Monoclinic FeCo2PdB4 from first principles

This crystal was built from FeCo2NiB4 (Pm; itself made from FeB by substitution) by replacing Ni by Pd.

How was it computed?
Structure relaxed by PBEsol in the program VASP. Relaxed separately: the machine-learned potential PET-OMat-S.

Computing times, on virtual CPUs of a shared server
Method | k-points | One run
PBEsol (VASP) | 10×13×8 | 1.8 min on 4 CPUs
PET-OMat-S | n/a | under 1 s on 1 CPU
One run is the wall time to compute the 8-atom cell from scratch, at fixed geometry with those k-points, plus any analysis of its bands, orbitals and charges, which differs between methods.

The density of states is a broadened average over interpolated bands, and can be 20% or more from the value at the Fermi level itself. The orbitals' densities at the program's own Fermi level add up to more than the PBEsol density of states. Two such values in three are over 10% too low, and some by half. The properties listed below are for a state with no moment on Co or Fe.

Where are the atoms?
Monoclinic, Pm (No. 6), with a = 3.992 Å, b = 3.088 Å, c = 5.326 Å, β = 92.6°
B 1b (0.899, 1/2, 0.948), 1a (0.122, 0, 0.017), 1a (0.366, 0, 0.545), 1b (0.621, 1/2, 0.491)
Fe 1a (0.871, 0, 0.676)
Co 1b (0.374, 1/2, 0.811), 1b (0.126, 1/2, 0.335)
Pd 1a (0.621, 0, 0.177)

What is known of its stability?
At 0 K, PET-OMat-S finds no imaginary vibration in a supercell of 64 atoms.

What does the calculation predict?
Formation energy (eV/atom): PBEsol gives −0.337, PET-OMat-S gives −0.222
Volume per atom (Å³): PBEsol gives 8.20, PET-OMat-S gives 8.46
Bulk modulus (GPa): PET-OMat-S gives 265
Density of states at E_F (states/eV per atom): PBEsol gives 0.24

It has no band gap in PBEsol, and the states at the Fermi level are mainly Co d and Fe d.